Relaxed structures from a DFT study of Si on F's site in YOF (R-3m)

They can include metastable forms and reference structures, such as a clean host or a free molecule. Learned potentials proposed many of the starting structures, and made any amorphous part.

A periodic cell (F21O22SiY22, charge +2, atomic moments summing to 0.7 μB), relaxed in r2SCAN:
66
Lattice="7.5924 -6.5752 0 -7.5924 -2.1917 6.2998 -1.8981 -7.6711 -6.2998" pbc="T T T"
F -0.027 -8.788 -5.621
Y 3.743 -13.136 -4.575
Y 1.898 -9.88 -4.576
Y -1.88 -9.837 -4.571
O 3.795 -10.987 -4.063
O -1.971 -7.654 -4.059
O 0.001 -10.965 -4.037
O 1.77 -7.711 -3.986
O 5.653 -9.662 -2.462
O -0.184 -13.233 -2.439
O 1.924 -9.91 -2.368
O -1.859 -9.808 -2.275
O -3.87 -6.533 -2.297
O -5.674 -9.794 -2.216
O -0.056 -6.635 -2.248
Y -0.013 -10.982 -1.799
Y 3.781 -10.908 -1.775
Y -1.993 -7.614 -1.808
Y -3.765 -10.868 -1.665
Y 1.842 -7.73 -1.719
Y -5.775 -7.632 -1.737
Y 5.679 -7.615 -1.691
Y -0.054 -4.392 -1.729
F -1.932 -5.311 -0.76
F 1.732 -12.072 -0.677
F -5.646 -12.042 -0.65
F -1.863 -12.01 -0.674
F 3.768 -8.765 -0.651
F -7.644 -8.745 -0.671
F 1.827 -5.527 -0.675
F 0.341 -9.073 -0.582
F -3.795 -8.715 -0.623
F -0.078 -2.252 -0.634
F -1.95 -14.238 0.611
F 5.655 -7.605 0.622
F -3.856 -4.4 0.622
F -5.773 -7.674 0.698
F 3.744 -4.41 0.654
F -3.752 -10.896 0.804
F 1.922 -7.656 0.826
F -0.07 -4.428 0.819
F -0.033 -11.036 0.958
Si -1.579 -7.718 1.039
Y -1.927 -12.176 1.649
Y -7.675 -8.803 1.74
Y 1.892 -5.434 1.652
Y 0.442 -9.043 1.795
Y -4.075 -8.744 1.773
Y 3.859 -8.665 1.768
Y -5.728 -5.573 1.783
Y -2.104 -5.201 1.794
O -1.856 -9.159 1.946
O -0.452 -6.859 2.058
O -7.657 -6.666 2.336
O 3.767 -6.516 2.301
O -1.902 -3.117 2.346
O 2.19 -10.016 2.4
O -3.869 -6.552 2.359
O 0.084 -8.86 3.995
O -3.843 -8.814 4.003
O -1.902 -5.39 4.004
O -5.745 -5.52 4.079
Y -0.083 -6.627 4.535
Y -3.825 -6.579 4.578
Y -5.616 -3.325 4.666
F -1.926 -7.644 5.545

A periodic cell (F21O22SiY22, charge +1), relaxed in r2SCAN:
66
Lattice="7.5924 -6.5752 0 -7.5924 -2.1917 6.2998 -1.8981 -7.6711 -6.2998" pbc="T T T"
F -0.012 -8.79 -5.601
Y 3.749 -13.164 -4.584
Y -1.951 -9.859 -4.572
Y 1.871 -9.882 -4.561
O -1.96 -7.681 -4.057
O -0.037 -10.974 -4.033
O 3.772 -10.983 -3.997
O 1.866 -7.689 -4.001
O -0.064 -6.643 -2.368
O -0.079 -13.193 -2.33
O -1.932 -9.881 -2.315
O 1.863 -9.885 -2.318
O 5.676 -9.886 -2.287
O -3.861 -6.608 -2.315
O -5.712 -9.835 -2.213
Y -0.037 -10.997 -1.769
Y -1.981 -7.706 -1.814
Y 3.743 -10.966 -1.745
Y -3.809 -10.945 -1.68
Y -5.764 -7.66 -1.734
Y 1.861 -7.692 -1.724
Y 5.642 -7.723 -1.7
Y -0.024 -4.447 -1.713
F -5.714 -12.091 -0.703
F -1.918 -12.052 -0.675
F 1.847 -12.079 -0.7
F 0.017 -8.929 -0.69
F -7.656 -8.78 -0.688
F 3.749 -8.797 -0.672
F -2.025 -5.429 -0.693
F 2.078 -5.444 -0.707
F -0.003 -2.217 -0.682
F -3.673 -8.719 -0.572
Si -0.277 -6.781 0.418
F -1.945 -14.256 0.646
F -0.004 -11.069 0.732
F -3.854 -10.991 0.687
F -5.727 -7.72 0.667
F 5.644 -7.702 0.67
F -3.886 -4.381 0.718
F 3.815 -4.365 0.709
F 1.836 -7.885 0.772
F -0.183 -4.292 0.772
Y -1.941 -12.127 1.746
Y -7.635 -8.801 1.709
Y 1.924 -5.439 1.676
Y -3.86 -8.838 1.759
Y 3.734 -8.757 1.783
Y -5.738 -5.576 1.759
Y -2.129 -5.316 1.822
Y 0.007 -9.087 1.853
O -0.048 -6.621 2.164
O -1.949 -9.914 2.272
O -7.633 -6.633 2.309
O -3.806 -6.636 2.275
O 3.741 -6.579 2.269
O 1.92 -9.988 2.391
O -1.994 -3.219 2.359
O -3.811 -8.822 4.004
O -0.026 -8.804 4.023
O -5.718 -5.556 4.021
O -1.89 -5.468 4.001
Y -3.792 -6.617 4.569
Y -0.03 -6.608 4.589
Y -5.692 -3.348 4.628
F -1.93 -7.689 5.6

A periodic cell (F21O22SiY22, charge +1), relaxed in r2SCAN:
66
Lattice="7.5924 -6.5752 0 -7.5924 -2.1917 6.2998 -1.8981 -7.6711 -6.2998" pbc="T T T"
F -0.031 -8.799 -5.661
Y 3.742 -13.162 -4.614
Y -1.889 -9.857 -4.608
Y 1.907 -9.878 -4.633
O -0.008 -10.979 -4.089
O 3.8 -11.015 -4.119
O -1.97 -7.668 -4.099
O 1.802 -7.708 -4.039
O -0.168 -13.239 -2.458
O 1.95 -9.931 -2.478
O 5.641 -9.672 -2.504
O -5.668 -9.808 -2.251
O -1.826 -9.811 -2.299
O -0.035 -6.679 -2.287
O 3.735 -6.624 -2.293
O -3.885 -6.539 -2.339
Y 0.009 -10.995 -1.849
Y 3.776 -10.924 -1.813
Y 1.85 -7.763 -1.751
Y -5.764 -7.647 -1.768
Y -1.997 -7.61 -1.829
Y 5.684 -7.611 -1.764
Y -0.063 -4.41 -1.751
Y -3.751 -10.867 -1.696
F -1.932 -5.33 -0.861
F 1.729 -12.076 -0.709
F -5.655 -12.044 -0.685
F -1.838 -12.014 -0.714
F 3.76 -8.798 -0.689
F -7.614 -8.749 -0.697
F -3.803 -8.741 -0.679
F 1.815 -5.525 -0.706
F -0.103 -2.272 -0.659
F 0.706 -9.32 -0.513
F -1.935 -14.255 0.568
F 5.643 -7.621 0.575
F -3.84 -4.44 0.584
F 3.731 -4.427 0.638
F -5.751 -7.655 0.671
F -3.73 -10.908 0.762
F 1.945 -7.631 0.808
F -0.088 -4.454 0.77
Si -1.529 -7.731 0.927
F -0.069 -11.067 1.005
Y -1.93 -12.199 1.614
Y 1.863 -5.465 1.632
Y -7.653 -8.827 1.71
Y 3.864 -8.699 1.728
Y 0.415 -9.03 1.757
Y -4.007 -8.681 1.761
Y -5.75 -5.559 1.766
Y -2.136 -5.295 1.814
O -1.853 -9.158 1.991
O -0.427 -6.83 2.083
O -7.659 -6.703 2.321
O 3.77 -6.538 2.273
O -1.89 -3.142 2.325
O 2.201 -10.021 2.369
O -3.932 -6.525 2.418
O 0.092 -8.864 3.999
O -1.918 -5.401 4.026
O -5.78 -5.506 4.078
Y -0.088 -6.64 4.483
Y -3.859 -6.583 4.593
Y -5.617 -3.322 4.624
F -1.931 -7.652 5.522

A periodic cell (F21O22SiY22, charge -1), relaxed in r2SCAN:
66
Lattice="7.5924 -6.5752 0 -7.5924 -2.1917 6.2998 -1.8981 -7.6711 -6.2998" pbc="T T T"
F -0.009 -8.771 -5.587
Y 3.733 -13.162 -4.581
Y 1.892 -9.86 -4.583
Y -1.898 -9.813 -4.56
O -1.95 -7.629 -4.055
O 0.007 -10.978 -4.012
O 3.793 -10.986 -4.037
O 1.923 -7.671 -4.041
O 1.908 -9.875 -2.389
O 0.009 -6.701 -2.386
O -0.073 -13.212 -2.33
O -1.883 -9.844 -2.294
O 5.689 -9.797 -2.326
O -3.923 -6.639 -2.345
O -5.7 -9.835 -2.234
Y -0.003 -11.018 -1.801
Y 3.739 -10.943 -1.793
Y -1.976 -7.667 -1.798
Y -3.784 -10.899 -1.657
Y -5.768 -7.662 -1.749
Y 1.837 -7.72 -1.68
Y 5.678 -7.683 -1.736
Y -0.043 -4.493 -1.646
F -2.039 -5.441 -1.235
F -5.745 -12.032 -0.667
F -1.864 -12.008 -0.681
F 1.847 -12.041 -0.707
F 0.246 -9.153 -0.674
F -7.633 -8.785 -0.674
F 3.786 -8.829 -0.697
F 1.974 -5.487 -0.71
F -0.028 -2.089 -0.697
F -3.733 -8.747 -0.612
F -1.912 -14.225 0.65
Si -0.674 -6.77 0.558
F -3.8 -10.988 0.686
F 2.021 -7.774 0.746
F -5.711 -7.663 0.663
F 5.64 -7.67 0.678
F -3.796 -4.42 0.654
F 3.775 -4.379 0.682
F 0.073 -4.082 0.677
F 0.004 -11.107 0.817
Y 0.042 -8.981 1.741
Y -7.59 -8.79 1.722
Y 1.801 -5.503 1.658
Y -1.901 -12.095 1.757
Y -3.792 -8.769 1.765
Y 3.789 -8.735 1.767
Y -5.748 -5.551 1.798
Y -2.165 -5.296 1.953
O 1.991 -9.96 2.346
O -1.924 -9.862 2.254
O -7.617 -6.653 2.348
O -0.118 -6.603 2.329
O 3.726 -6.561 2.269
O -3.87 -6.607 2.37
O -1.903 -3.154 2.372
O -3.811 -8.798 4.033
O 0 -8.785 4.01
O -5.745 -5.518 4.067
O -1.934 -5.445 4.17
Y -3.837 -6.609 4.628
Y -0.043 -6.606 4.584
Y -5.712 -3.32 4.595
F -1.92 -7.694 5.624

A periodic cell (F21O22SiY22, charge -2, atomic moments summing to 0.6 μB), relaxed in r2SCAN:
66
Lattice="7.5924 -6.5752 0 -7.5924 -2.1917 6.2998 -1.8981 -7.6711 -6.2998" pbc="T T T"
F 0.053 -8.819 -5.692
Y 3.764 -13.15 -4.66
Y -1.88 -9.894 -4.636
Y 1.934 -9.868 -4.612
O -1.885 -7.647 -4.315
O 0.005 -10.953 -4.035
O 3.838 -11.023 -4.049
O 1.855 -7.707 -4.029
O 1.97 -9.909 -2.439
O -1.853 -9.776 -2.388
O -3.822 -6.607 -2.4
O 0.068 -6.597 -2.386
O 5.686 -9.843 -2.302
O 0.076 -13.108 -2.233
O 3.792 -6.596 -2.212
Y -1.876 -7.553 -2.081
Y 3.808 -10.983 -1.78
Y -3.772 -10.909 -1.76
Y 0.033 -10.92 -1.733
Y -5.665 -7.685 -1.749
Y 1.905 -7.713 -1.734
Y 5.714 -7.673 -1.741
Y -0.006 -4.401 -1.729
F -1.893 -5.375 -0.876
F -1.908 -11.968 -0.78
F -5.637 -12.017 -0.725
F 1.979 -12.005 -0.692
F -7.528 -8.766 -0.699
F 3.747 -8.838 -0.707
F 1.876 -5.486 -0.689
F -0.037 -2.212 -0.679
F -4.386 -9.116 -0.544
F 0.65 -9.129 -0.522
Si -1.876 -7.805 0.446
F -1.822 -14.144 0.619
F 5.624 -7.69 0.628
F -0.022 -11.131 0.699
F -5.756 -7.567 0.724
F -3.722 -4.411 0.71
F -0.013 -4.407 0.687
F 3.787 -4.364 0.658
F -3.742 -11.052 0.782
F 1.985 -7.585 0.768
Y -1.873 -12.031 1.75
Y 3.807 -8.791 1.691
Y -7.535 -8.739 1.65
Y -3.837 -8.762 1.8
Y 0.093 -8.721 1.809
Y -5.704 -5.478 1.751
Y -1.902 -5.536 1.796
Y 1.918 -5.467 1.769
O 1.94 -9.915 2.277
O -7.592 -6.596 2.348
O 3.817 -6.554 2.274
O -1.861 -3.236 2.3
O -1.853 -9.916 2.384
O -3.913 -6.536 2.434
O 0.128 -6.498 2.437
O -3.845 -2.204 3.877
O -1.898 -5.475 4.041
O 0.042 -8.75 4.092
O -5.73 -5.453 4.078
Y -3.819 -6.565 4.585
Y 0.033 -6.529 4.599
Y -5.661 -3.284 4.551
F -1.883 -7.639 5.612

A periodic cell (F21O22SiY22, charge -2, atomic moments summing to 0.6 μB), relaxed in r2SCAN:
66
Lattice="7.5924 -6.5752 0 -7.5924 -2.1917 6.2998 -1.8981 -7.6711 -6.2998" pbc="T T T"
F 0.041 -8.822 -5.669
Y 3.787 -13.168 -4.631
Y -1.9 -9.902 -4.626
Y 1.939 -9.887 -4.578
O -1.863 -7.666 -4.269
O 0.004 -10.965 -4.025
O 3.849 -11.03 -4.032
O 1.837 -7.731 -4.012
O 1.998 -9.937 -2.378
O -1.91 -9.845 -2.382
O -3.768 -6.659 -2.387
O 0.081 -6.513 -2.414
O 5.68 -9.84 -2.302
O 0.08 -13.132 -2.237
O 3.783 -6.566 -2.207
Y -1.77 -7.642 -2.02
Y 3.835 -11.018 -1.761
Y 0.031 -10.949 -1.759
Y 1.908 -7.699 -1.754
Y -3.796 -10.914 -1.735
Y -5.649 -7.692 -1.748
Y 5.686 -7.67 -1.725
Y -0.017 -4.37 -1.738
F 0.212 -8.878 -0.984
F -1.872 -5.353 -0.853
F -5.672 -12.024 -0.7
F -1.865 -11.987 -0.723
F 1.963 -12.044 -0.685
F -7.531 -8.765 -0.688
F 3.762 -8.807 -0.704
F 1.877 -5.488 -0.655
F -0.053 -2.195 -0.669
F -4.348 -9.096 -0.547
Si -1.95 -7.714 0.497
F -1.841 -14.181 0.646
F 0.017 -10.919 0.665
F 1.882 -7.692 0.693
F 5.635 -7.692 0.654
F -3.754 -4.395 0.695
F -0.016 -4.394 0.7
F 3.798 -4.368 0.688
F -3.764 -11.07 0.754
F -5.742 -7.582 0.755
Y -1.887 -12.013 1.739
Y 3.785 -8.789 1.704
Y -7.543 -8.724 1.654
Y -3.871 -8.733 1.827
Y 0.029 -8.724 1.843
Y -5.705 -5.451 1.756
Y -1.911 -5.494 1.844
Y 1.901 -5.486 1.755
O 1.921 -9.893 2.303
O 3.793 -6.574 2.256
O -7.602 -6.528 2.295
O -1.899 -3.235 2.301
O -1.894 -9.918 2.392
O -3.937 -6.487 2.476
O 0.124 -6.489 2.457
O -3.852 -2.209 3.899
O 0.016 -8.748 4.098
O -1.892 -5.464 4.086
O -5.75 -5.439 4.097
Y -3.829 -6.549 4.614
Y 0.033 -6.534 4.612
Y -5.678 -3.279 4.572
F -1.894 -7.648 5.631

A periodic cell (F21O22SiY22, charge -4, atomic moments summing to 0.6 μB), relaxed in r2SCAN:
66
Lattice="7.5924 -6.5752 0 -7.5924 -2.1917 6.2998 -1.8981 -7.6711 -6.2998" pbc="T T T"
F 0.041 -8.86 -5.649
Y 3.785 -13.144 -4.562
Y -1.852 -9.946 -4.565
Y 1.895 -9.846 -4.507
O -1.881 -7.64 -4.295
O 3.82 -10.861 -4.128
O 0.142 -11.077 -3.992
O 1.894 -7.69 -3.951
F -3.691 -8.757 -2.771
O -3.913 -6.302 -2.451
O -1.772 -10.232 -2.351
O 5.704 -9.821 -2.37
O 0.035 -6.472 -2.302
O 0.073 -13.238 -2.224
O 2.048 -9.921 -2.235
O -5.768 -9.907 -2.13
Y -1.558 -8.024 -2.117
O 3.779 -6.573 -2.108
Y 0.142 -11.045 -1.749
Y -3.76 -10.92 -1.728
Y -5.442 -7.652 -1.696
Y 1.859 -7.718 -1.703
Y 5.671 -7.671 -1.672
Y -0.046 -4.368 -1.671
Y 3.896 -10.947 -1.631
F 0.166 -8.916 -0.708
F 1.884 -5.504 -0.654
F -5.682 -12.103 -0.606
F -1.875 -12.082 -0.627
F 1.872 -12.107 -0.561
F -7.699 -8.813 -0.624
F 3.788 -8.767 -0.599
F -0.089 -2.136 -0.626
F -1.848 -4.503 -0.297
Si -2.504 -7.512 0.134
F -3.85 -10.815 0.632
F -1.885 -14.188 0.696
F -0.034 -10.922 0.738
F -5.744 -7.792 0.682
F 1.84 -7.679 0.711
F 5.629 -7.686 0.705
F 3.804 -4.453 0.727
F 0.238 -4.322 0.747
F -3.988 -4.33 0.818
Y -1.909 -12.016 1.719
Y -7.561 -8.775 1.716
Y -0.227 -8.67 1.663
Y 3.797 -8.768 1.85
Y -2.009 -5.503 1.805
Y 1.907 -5.546 1.796
Y -5.746 -5.418 1.836
Y -3.856 -8.743 1.947
O -7.596 -6.563 2.301
O 3.759 -6.606 2.293
O -1.934 -3.324 2.297
O -1.964 -9.881 2.407
O 1.838 -9.814 2.374
O -0.024 -6.515 2.365
O -3.998 -6.489 2.584
O -0.087 -8.727 4.028
O -1.914 -5.466 4.121
O -5.81 -5.409 4.16
Y -0.001 -6.557 4.605
Y -5.785 -3.229 4.598
Y -3.847 -6.529 4.705
F -1.885 -7.65 5.657

A periodic cell (F43O44SiY44, charge -3), relaxed in r2SCAN:
132
Lattice="-1.8981 -1.0959 12.5995 -11.3886 2.1917 -6.2998 3.7962 -10.9587 -6.2998" pbc="T T T"
O -7.617 -8.754 -10.352
O -5.696 -7.804 -8.526
O -7.578 -4.477 -8.533
Y -7.692 -8.785 -8.038
Y -3.762 -8.836 -8.013
Y -5.695 -5.554 -8.018
F -1.872 -9.852 -6.985
F -3.805 -6.5 -7.008
F -9.463 -3.276 -6.955
F -7.613 -6.694 -6.914
F -9.494 1.107 -5.67
F -0.03 -8.731 -5.601
F -3.567 -8.493 -5.624
F -9.484 -5.463 -5.616
F -5.701 -5.467 -5.615
F -1.883 -5.475 -5.622
F -7.558 -2.212 -5.593
Y -1.837 -9.849 -4.551
Y 1.902 -9.838 -4.579
Y 0.026 -6.565 -4.56
Y -5.675 -3.292 -4.569
Y -7.624 -0.006 -4.621
Y -7.585 -6.653 -4.543
Y -3.708 -6.452 -4.529
Y -9.486 -3.255 -4.545
Y -5.188 -9.589 -4.442
O -9.489 -1.086 -4.051
O 1.901 -7.657 -4.012
O -7.603 -4.394 -3.999
O -3.756 -4.321 -4.006
O -5.697 -1.103 -4.038
O -1.844 -7.629 -3.946
O -5.594 -7.491 -3.944
O -11.37 -0.011 -2.391
O -7.577 -0.006 -2.44
O -5.655 -9.849 -2.272
O -1.901 -9.809 -2.273
O 1.857 -9.792 -2.327
O -7.585 -6.56 -2.273
O 0.04 -6.525 -2.261
O -5.668 -3.293 -2.328
O -9.502 -3.215 -2.257
O -3.838 0.052 -2.258
O -3.753 -6.525 -2.242
O -1.909 -3.31 -2.241
Y -7.596 -4.345 -1.751
Y 0.078 -4.254 -1.82
Y -5.709 -1.079 -1.756
Y -9.507 -7.579 -1.711
Y -5.689 -7.641 -1.699
Y -1.865 -7.617 -1.71
Y 1.888 -7.648 -1.71
Y -3.783 -4.356 -1.718
Y -1.881 -1.104 -1.732
Y -9.491 -1.005 -1.588
F 0 -8.753 -0.662
F -7.567 -8.737 -0.674
F -3.783 -8.732 -0.652
F -5.704 -5.457 -0.687
F -1.878 -5.461 -0.662
F -9.491 -5.429 -0.692
F -7.415 -2.232 -0.731
F -3.804 -2.186 -0.704
F -0.001 -2.167 -0.655
F -8.235 0.407 -0.175
F -9.47 -1.899 0.466
F -0.047 -10.953 0.699
F -9.5 -7.651 0.673
F -5.701 -7.651 0.687
F -1.887 -7.647 0.706
F -7.611 -4.432 0.687
F -3.812 -4.383 0.679
F 0.005 -4.37 0.664
F -5.634 -1.074 0.675
F -1.93 -1.07 0.67
Si -11.136 0.746 0.714
Y -7.601 -8.81 1.73
Y -3.808 -8.75 1.741
Y -5.729 -5.498 1.724
Y -1.896 -5.456 1.714
Y -7.612 -2.236 1.732
Y -3.826 -2.188 1.716
Y 0.013 -2.201 1.707
Y -11.441 -2.086 1.738
Y 0.003 -8.732 1.75
Y -9.5 -5.471 1.768
O -5.715 -3.319 2.247
O -1.919 -3.266 2.243
O -5.694 -9.845 2.27
O -1.91 -9.823 2.303
O 1.863 -9.802 2.297
O -7.615 -6.648 2.309
O -3.812 -6.57 2.272
O 0.01 -6.538 2.295
O -3.79 0.021 2.289
O -9.439 -3.388 2.42
O -7.429 -0.102 2.376
O -5.749 -5.513 3.949
O -3.877 -2.202 3.949
O -3.819 -8.768 4.019
O -0.028 -8.704 4.019
O -1.94 -5.472 3.95
O -7.56 -2.218 4.047
O -11.209 -2.212 4.079
Y -11.51 0.006 4.447
Y -3.819 -6.559 4.545
Y -1.912 -3.237 4.538
Y -3.837 0.021 4.544
Y -1.9 -9.839 4.57
Y -0.019 -6.506 4.579
Y -9.432 -3.331 4.607
Y -5.7 -3.325 4.553
Y -7.579 -0.031 4.603
F -2.065 -1.023 5.343
F -3.913 -4.489 5.513
F -1.909 -7.632 5.612
F -7.564 -4.446 5.618
F -0.257 -4.425 5.617
F -9.427 -1.086 5.628
F -5.696 -1.065 5.615
F -0.08 -10.885 5.659
F -2.392 -3.13 6.739
F -5.713 -3.273 6.929
F 0.041 -6.571 6.987
F -7.591 0.04 6.997
Y -5.765 -1.068 8.042
Y -3.713 -4.303 8.095
Y -2.111 -1.142 8.15
O -1.883 -5.551 8.528
O -4.048 -2.185 8.672
O -1.531 -3.044 9.202
O -1.992 -0.909 10.448

A periodic cell (F43O44SiY44, charge -1), relaxed in r2SCAN:
132
Lattice="-1.8981 -1.0959 12.5995 -11.3886 2.1917 -6.2998 3.7962 -10.9587 -6.2998" pbc="T T T"
O -7.632 -8.812 -10.369
O -5.768 -7.725 -8.694
O -7.594 -4.379 -8.723
Y -7.63 -8.851 -8.101
Y -3.86 -8.783 -7.976
Y -5.758 -5.52 -7.889
F -3.664 -6.62 -7.056
F -1.904 -9.908 -6.99
F -9.49 -3.24 -6.976
F -7.649 -5.197 -6.498
Si -6.293 -7.855 -5.922
F -0.008 -8.795 -5.615
F -1.909 -5.471 -5.584
F -5.248 -5.171 -5.649
F -7.587 -2.156 -5.604
F -9.468 1.084 -5.629
F -3.602 -8.8 -5.479
Y 1.908 -9.848 -4.558
Y -3.774 -6.566 -4.604
Y -9.517 -3.264 -4.568
Y -7.57 -0.003 -4.586
Y -1.845 -9.878 -4.538
Y 0.01 -6.576 -4.541
Y -7.87 -6.361 -4.495
Y -5.665 -3.26 -4.545
O -5.857 -7.601 -4.117
O -1.842 -7.655 -3.962
O 1.88 -7.683 -4.012
O -9.513 -1.11 -4.041
O -5.634 -1.092 -4.031
O -3.717 -4.348 -3.895
O -7.594 -4.25 -3.931
O -7.53 -0.064 -2.401
O -5.662 -9.852 -2.313
O -1.872 -9.874 -2.279
O -3.847 -6.621 -2.336
O 0.024 -6.558 -2.251
O -9.508 -3.327 -2.283
O -5.678 -3.28 -2.261
O -11.367 -0.041 -2.294
O -3.769 -0.012 -2.279
O 1.972 -9.806 -2.228
O -7.64 -6.541 -2.227
O -1.853 -3.27 -2.246
Y -5.732 -7.666 -1.766
Y -9.46 -1.16 -1.784
Y 0.024 -10.945 -1.703
Y -9.523 -7.677 -1.707
Y -1.903 -7.674 -1.732
Y 1.926 -7.605 -1.7
Y -7.581 -4.357 -1.688
Y -3.785 -4.39 -1.71
Y 0.012 -4.373 -1.726
Y -5.674 -1.096 -1.743
Y -1.885 -1.101 -1.716
F -7.595 -8.78 -0.72
F -3.779 -8.774 -0.693
F -0.03 -8.782 -0.691
F -9.527 -5.475 -0.677
F -5.677 -5.483 -0.677
F -1.936 -5.511 -0.694
F -7.576 -2.173 -0.668
F -3.773 -2.22 -0.681
F 0.036 -2.189 -0.666
F -9.097 0.682 -0.653
F -5.691 -7.692 0.639
F 0.003 -10.962 0.687
F -9.493 -7.682 0.68
F -1.915 -7.674 0.711
F -7.577 -4.388 0.691
F -3.788 -4.393 0.723
F -0.045 -4.408 0.674
F -5.614 -1.12 0.7
F -1.916 -1.129 0.671
F 1.638 -7.636 0.787
F -9.503 -1.228 0.767
Y -7.592 -8.772 1.714
Y -9.472 -5.497 1.719
Y -11.382 -2.219 1.742
Y -0.01 -2.215 1.709
Y -9.426 0.904 1.711
Y -3.83 -8.792 1.75
Y -0.091 -8.766 1.768
Y -5.715 -5.514 1.777
Y -1.928 -5.488 1.76
Y -7.559 -2.229 1.756
Y -3.781 -2.204 1.758
O -5.707 -9.861 2.299
O -1.932 -9.894 2.296
O 1.821 -9.87 2.324
O -7.576 -6.603 2.274
O -3.817 -6.599 2.311
O -0.058 -6.551 2.348
O -9.475 -3.302 2.297
O -5.668 -3.315 2.317
O -1.891 -3.297 2.312
O -7.499 -0.068 2.302
O -11.394 0.007 2.274
O -3.729 -0.003 2.34
O -3.789 -8.806 4.004
O -0.043 -8.775 4.033
O -5.719 -5.5 4.048
O -1.925 -5.477 4.031
O -11.385 -2.181 3.999
O -7.576 -2.194 4.008
O -3.776 -2.187 4.042
Y -1.934 -9.883 4.58
Y -3.815 -6.598 4.573
Y -0.026 -6.581 4.586
Y -9.471 -3.315 4.555
Y -5.693 -3.316 4.584
Y -1.898 -3.312 4.589
Y -11.368 0.004 4.556
Y -7.569 -0.012 4.571
F 0.004 -10.969 5.643
F -1.922 -7.679 5.644
F -3.787 -4.394 5.628
F -0.002 -4.396 5.615
F -7.62 -4.296 5.572
F -9.477 -1.088 5.572
F -5.684 -1.098 5.63
F -1.85 -1.09 5.649
F -0.014 -6.57 7
F -5.661 -3.31 6.99
F -1.889 -3.294 6.99
F -7.6 -0.003 6.977
Y -5.672 -1.108 8.038
Y -1.887 -1.085 8.047
Y -3.783 -4.386 8.066
O -1.896 -5.49 8.606
O -3.773 -2.188 8.6
O -1.888 -1.099 10.323

A periodic cell (F43O44SiY44, charge +1), relaxed in r2SCAN:
132
Lattice="-1.8981 -1.0959 12.5995 -11.3886 2.1917 -6.2998 3.7962 -10.9587 -6.2998" pbc="T T T"
O -7.584 -8.751 -10.299
O -5.687 -7.67 -8.571
O -7.59 -4.423 -8.542
Y -7.589 -8.759 -8.07
Y -3.778 -8.749 -8.017
Y -5.664 -5.469 -8.048
F -3.811 -6.6 -6.955
F -9.494 -3.281 -6.956
F -1.92 -9.835 -6.94
F -7.584 -6.656 -6.894
F -7.573 -2.072 -5.65
F 0.008 -8.781 -5.605
F -1.916 -5.532 -5.61
F -9.509 -5.376 -5.615
F -5.665 -5.368 -5.616
F -9.486 1.118 -5.621
F -3.892 -8.786 -5.52
Y -7.585 -6.014 -4.693
Y 1.906 -9.856 -4.573
Y -3.811 -6.586 -4.564
Y -0.013 -6.614 -4.556
Y -9.554 -3.145 -4.565
Y -5.625 -3.137 -4.551
Y -7.595 0.051 -4.571
Y -1.868 -9.887 -4.545
O -9.137 -7.601 -4.088
O -6.031 -7.607 -4.097
O -1.927 -7.682 -4.012
O 1.9 -7.677 -3.997
O -3.808 -4.405 -4.003
O -7.59 -4.048 -4.007
O -9.505 -1.028 -4.007
O -5.681 -1.012 -3.978
Si -7.58 -8.496 -3.774
O -5.573 -9.899 -2.357
O -3.882 -6.633 -2.35
O -1.867 -9.864 -2.273
O 1.914 -9.859 -2.283
O -0.018 -6.609 -2.279
O -7.575 -6.294 -2.344
O -1.904 -3.329 -2.275
O -9.515 -3.229 -2.272
O -5.644 -3.227 -2.283
O -11.393 0.008 -2.302
O -7.615 0.032 -2.261
O -3.782 0.031 -2.263
Y -9.358 -7.679 -1.716
Y -5.8 -7.68 -1.716
Y -1.939 -7.684 -1.732
Y 1.876 -7.67 -1.748
Y -3.811 -4.405 -1.723
Y -0.001 -4.397 -1.724
Y -7.576 -4.246 -1.676
Y -9.508 -1.068 -1.728
Y -1.914 -1.125 -1.714
Y -5.679 -1.05 -1.697
F -3.796 -8.758 -0.667
F 0.027 -8.799 -0.651
F -9.466 -5.454 -0.656
F -5.676 -5.458 -0.662
F -1.937 -5.528 -0.696
F -3.778 -2.199 -0.664
F 0.008 -2.181 -0.692
F -7.539 -2.14 -0.655
F -7.58 -8.744 -0.566
F -9.603 1.12 -0.611
F -9.477 -7.657 0.7
F -5.678 -7.656 0.691
F -1.857 -7.687 0.701
F -7.558 -4.373 0.7
F -3.774 -4.389 0.699
F -0.034 -4.364 0.679
F -9.428 -1.192 0.663
F -5.633 -1.104 0.7
F -1.891 -1.088 0.7
F 0.117 -10.966 0.798
Y -3.777 -8.763 1.739
Y 0.027 -8.751 1.733
Y -9.472 -5.508 1.749
Y -5.661 -5.489 1.738
Y -1.899 -5.488 1.739
Y -0.011 -2.157 1.714
Y -9.423 0.827 1.681
Y -7.572 -8.762 1.759
Y -11.377 -2.35 1.754
Y -7.532 -2.253 1.772
Y -3.769 -2.193 1.752
O -5.679 -9.839 2.313
O -1.855 -9.838 2.294
O -7.572 -6.571 2.302
O -3.778 -6.587 2.3
O 0.016 -6.57 2.296
O -9.448 -3.338 2.321
O -5.644 -3.303 2.323
O -1.885 -3.295 2.296
O -11.376 -0.267 2.256
O -7.505 -0.088 2.295
O -3.771 -0.002 2.32
O -3.774 -8.779 4.025
O 0.108 -8.809 3.953
O -5.675 -5.497 4.018
O -1.879 -5.497 4.015
O -11.386 -2.243 4.044
O -7.555 -2.21 4.046
O -3.748 -2.184 4.053
Y -11.376 0.039 4.502
Y -1.839 -9.854 4.571
Y -3.773 -6.589 4.571
Y 0.036 -6.593 4.567
Y -9.48 -3.284 4.595
Y -5.66 -3.3 4.59
Y -1.872 -3.318 4.558
Y -7.551 -0.016 4.591
Y -3.769 0.006 4.582
F 0.041 -10.945 5.632
F -1.855 -7.695 5.601
F -7.577 -4.372 5.62
F -3.804 -4.425 5.616
F -0.005 -4.39 5.641
F -9.485 -1.035 5.589
F -5.625 -1.072 5.663
F -1.778 -1.063 5.692
F 0.007 -6.635 6.985
F -1.955 -3.376 6.962
F -5.692 -3.274 6.984
F -7.569 0.016 6.996
Y -1.941 -1.362 7.983
Y -3.818 -4.454 8.051
Y -5.676 -1.065 8.057
O -1.917 -5.538 8.601
O -3.862 -2.28 8.599
O -1.988 -1.147 10.254
